Relaxed structures: V3Ru

Films of V3Ru with (110) faces were cut to different thicknesses. Each has the bulk's composition, and bare surfaces. The in-plane lattice was held at the bulk's, and all atoms relaxed.

V3Ru (Fm-3m), relaxed in r2SCAN:
{"group": "Fm-3m", "cell": {"a": 5.945}, "sites": [["Ru", "4b", 0, 0, 0.5], ["V", "4a", 0, 0, 0], ["V", "8c", 0.25, 0.25, 0.25]]}

V3Ru (Fm-3m), relaxed in r2SCAN+SOC:
{"group": "Fm-3m", "cell": {"a": 5.946}, "sites": [["Ru", "4b", 0, 0, 0.5], ["V", "4a", 0, 0, 0], ["V", "8c", 0.25, 0.25, 0.25]]}

The (110) surface of V3Ru (Fm-3m), 4.2 Å film, relaxed in r2SCAN:
8
Lattice="4.2039 0 0 0 5.9453 0 0 0 15.0885" pbc="T T F"
V 2.102 2.973 6.52
Ru 2.102 0 6.638
V 0 1.445 6.579
V 0 4.5 6.579
V 2.102 1.528 8.509
Ru 0 2.973 8.451
V 2.102 4.418 8.509
V 0 0 8.569

The (110) surface of V3Ru (Fm-3m), 4.2 Å film, relaxed in PBEsol:
8
Lattice="4.1776 0 0 0 5.908 0 0 0 15.0885" pbc="T T F"
Ru 2.089 0 6.622
V 0 1.432 6.591
V 2.089 2.954 6.55
V 0 4.476 6.591
V 0 0 8.538
V 2.089 1.522 8.497
Ru 0 2.954 8.467
V 2.089 4.386 8.497

The (110) surface of V3Ru (Fm-3m), 4.2 Å film, relaxed in r2SCAN+SOC:
8
Lattice="4.2043 0 0 0 5.9457 0 0 0 15.0885" pbc="T T F"
V 2.102 2.973 6.521
Ru 2.102 0 6.636
V 0 1.445 6.581
V 0 4.5 6.581
V 2.102 1.527 8.507
Ru 0 2.973 8.453
V 2.102 4.418 8.507
V 0 0 8.567

The (110) surface of V3Ru (Fm-3m), 6.3 Å film, relaxed in r2SCAN:
12
Lattice="4.2039 0 0 0 5.9453 0 0 0 17.177" pbc="T T F"
V 0 1.47 6.532
V 2.102 2.973 6.473
V 0 4.476 6.532
Ru 2.102 0 6.624
V 0 0 8.588
V 2.102 1.518 8.588
Ru 0 2.973 8.588
V 2.102 4.427 8.588
Ru 2.102 0 10.553
V 0 1.47 10.645
V 0 4.476 10.645
V 2.102 2.973 10.704

The (110) surface of V3Ru (Fm-3m), 6.3 Å film, relaxed in PBEsol:
12
Lattice="4.1776 0 0 0 5.908 0 0 0 17.177" pbc="T T F"
V 2.089 2.954 6.497
Ru 2.089 0 6.628
V 0 1.461 6.55
V 0 4.447 6.55
V 0 0 8.588
V 2.089 1.51 8.588
Ru 0 2.954 8.588
V 2.089 4.398 8.588
Ru 2.089 0 10.549
V 0 1.461 10.626
V 0 4.447 10.626
V 2.089 2.954 10.68

The (110) surface of V3Ru (Fm-3m), 6.3 Å film, relaxed in r2SCAN+SOC:
12
Lattice="4.2043 0 0 0 5.9457 0 0 0 17.177" pbc="T T F"
V 0 1.47 6.532
V 2.102 2.973 6.473
V 0 4.476 6.532
Ru 2.102 0 6.622
V 0 0 8.588
V 2.102 1.518 8.588
Ru 0 2.973 8.588
V 2.102 4.428 8.588
Ru 2.102 0 10.555
V 0 1.47 10.645
V 0 4.476 10.645
V 2.102 2.973 10.703

The (110) surface of V3Ru (Fm-3m), 8.4 Å film, relaxed in r2SCAN:
16
Lattice="4.2039 0 0 0 5.9453 0 0 0 19.2654" pbc="T T F"
V 0 1.481 6.545
V 2.102 2.973 6.475
V 0 4.465 6.545
Ru 2.102 0 6.587
V 0 0 8.585
V 2.102 1.501 8.567
Ru 0 2.973 8.567
V 2.102 4.444 8.567
Ru 2.102 0 10.698
V 0 1.472 10.698
V 2.102 2.973 10.681
V 0 4.474 10.698
V 2.102 1.492 12.72
Ru 0 2.973 12.679
V 2.102 4.453 12.72
V 0 0 12.79

The (110) surface of V3Ru (Fm-3m), 8.4 Å film, relaxed in PBEsol:
16
Lattice="4.1776 0 0 0 5.908 0 0 0 19.2654" pbc="T T F"
V 2.089 2.954 6.515
Ru 2.089 0 6.594
V 0 1.472 6.572
V 0 4.436 6.572
V 0 0 8.582
V 2.089 1.492 8.575
Ru 0 2.954 8.587
V 2.089 4.416 8.575
Ru 2.089 0 10.678
V 0 1.462 10.691
V 2.089 2.954 10.683
V 0 4.446 10.691
V 2.089 1.482 12.694
Ru 0 2.954 12.672
V 2.089 4.426 12.694
V 0 0 12.75

The (110) surface of V3Ru (Fm-3m), 8.4 Å film, relaxed in r2SCAN+SOC:
16
Lattice="4.2043 0 0 0 5.9457 0 0 0 19.2654" pbc="T T F"
V 0 1.481 6.545
V 2.102 2.973 6.476
V 0 4.465 6.545
Ru 2.102 0 6.587
V 0 0 8.583
V 2.102 1.501 8.567
Ru 0 2.973 8.568
V 2.102 4.445 8.567
Ru 2.102 0 10.697
V 0 1.472 10.698
V 2.102 2.973 10.682
V 0 4.474 10.698
V 2.102 1.492 12.72
Ru 0 2.973 12.679
V 2.102 4.454 12.72
V 0 0 12.789

The (110) surface of V3Ru (Fm-3m), 10.4 Å film, relaxed in r2SCAN:
20
Lattice="4.2039 0 0 0 5.9453 0 0 0 21.3539" pbc="T T F"
V 2.102 2.973 6.443
V 0 1.488 6.541
V 0 4.457 6.541
Ru 2.102 0 6.587
V 0 0 8.573
V 2.102 1.497 8.575
Ru 0 2.973 8.553
V 2.102 4.449 8.575
Ru 2.102 0 10.677
V 0 1.472 10.677
V 2.102 2.973 10.677
V 0 4.473 10.677
V 0 0 12.781
V 2.102 1.497 12.778
Ru 0 2.973 12.801
V 2.102 4.449 12.778
Ru 2.102 0 14.766
V 0 1.488 14.813
V 0 4.457 14.813
V 2.102 2.973 14.911

The (110) surface of V3Ru (Fm-3m), 10.4 Å film, relaxed in PBEsol:
20
Lattice="4.1776 0 0 0 5.908 0 0 0 21.3539" pbc="T T F"
V 2.089 2.954 6.496
Ru 2.089 0 6.6
V 0 1.479 6.572
V 0 4.429 6.572
V 0 0 8.58
V 2.089 1.487 8.588
Ru 0 2.954 8.576
V 2.089 4.421 8.588
Ru 2.089 0 10.677
V 0 1.464 10.677
V 2.089 2.954 10.677
V 0 4.444 10.677
V 0 0 12.774
V 2.089 1.487 12.766
Ru 0 2.954 12.778
V 2.089 4.421 12.766
Ru 2.089 0 14.754
V 0 1.479 14.782
V 0 4.429 14.782
V 2.089 2.954 14.858

The (110) surface of V3Ru (Fm-3m), 10.4 Å film, relaxed in r2SCAN+SOC:
20
Lattice="4.2043 0 0 0 5.9457 0 0 0 21.3539" pbc="T T F"
V 2.102 2.973 6.445
V 0 1.488 6.541
V 0 4.458 6.541
Ru 2.102 0 6.586
V 0 0 8.572
V 2.102 1.497 8.575
Ru 0 2.973 8.554
V 2.102 4.449 8.575
Ru 2.102 0 10.677
V 0 1.473 10.677
V 2.102 2.973 10.677
V 0 4.473 10.677
V 0 0 12.782
V 2.102 1.497 12.779
Ru 0 2.973 12.8
V 2.102 4.449 12.779
Ru 2.102 0 14.768
V 0 1.488 14.813
V 0 4.458 14.813
V 2.102 2.973 14.909
